Trigonal GeSi10C from first principles

The starting structure is that of Si (Fd-3m), with 1/12 of the Si replaced by C and 1/12 of the Si replaced by Ge in one ordered arrangement.

Method
Our DFT code relaxed the cell in r2SCAN, with our DFT code's soft PAW datasets, plane waves to 500 eV, Gaussian smearing of 0.02 eV. A copy was also relaxed with PBEsol (our DFT code).

Computing times, on virtual CPUs of a shared AMD EPYC server
Method | k-points | One run
r2SCAN (our DFT code) | 7×7×1 | 23 s on 1 CPU
r2SCAN (GPAW) | 7×7×1 | not given
PBEsol (our DFT code) | 7×7×1 | 14 s on 1 CPU
LAK (VASP) | 7×7×1 | not given
HSE12s (our DFT code) | 4×4×1 | 49 s on 1 CPU
One run is the wall time to compute the 12-atom cell from scratch, at fixed geometry with those k-points, plus any analysis of its bands, orbitals and charges, which differs between methods. Semilocal runs correct the energies, forces and stresses of HSE12s (our DFT code) for a coarse k-mesh, and a single run's time leaves them out.

The formation energy's elemental references include diamond-cubic C. The hardness isn't simulated, but is estimated as 0.151 times the shear modulus, by Teter's empirical rule. In tests on known covalent crystals, that was typically within 20% of the measured hardness, and at times 50% off. It leaves out the hardening of real samples by alloying, dopants and other defects.

Structure
data_GeSi10C
_symmetry_space_group_name_H-M 'P3m1'
_symmetry_Int_Tables_number 156
_cell_length_a 3.751
_cell_length_b 3.751
_cell_length_c 18.447
_cell_angle_alpha 90
_cell_angle_beta 90
_cell_angle_gamma 120
loop_
_atom_site_label
_atom_site_fract_x
_atom_site_fract_y
_atom_site_fract_z
C1 0.3333 0.6667 0.9116
Si1 0 0 0.1179
Si2 0.3333 0.6667 0.2898
Si3 0 0 0.245
Si4 0.6667 0.3333 0.4622
Si5 0.3333 0.6667 0.4173
Si6 0 0 0.6345
Si7 0.6667 0.3333 0.5896
Si8 0.3333 0.6667 0.808
Si9 0 0 0.7617
Si10 0.6667 0.3333 0.9417
Ge1 0.6667 0.3333 0.0707

Properties
Property | Method and value
Formation energy (eV/atom) | r2SCAN gives 0.173, PBEsol gives 0.175
Volume per atom (Å³) | r2SCAN gives 18.74, PBEsol gives 18.61
Bulk modulus (GPa) | PBEsol gives 96
Vickers hardness estimate (GPa) | PBEsol gives 8.7

It has no band gap in r2SCAN. The tight-binding model GFN1-xTB disagrees on the volume per atom, giving 20.31 Å³. The hybrid HSE06 in our DFT code has no result, as its electronic state failed the program's own checks. The hybrid HSE06 in the program VASP has no result, as it failed a test of convergence.

Stability
At 0 K, r2SCAN finds no imaginary vibration at the zone centre. In r2SCAN it is unstable against its elements.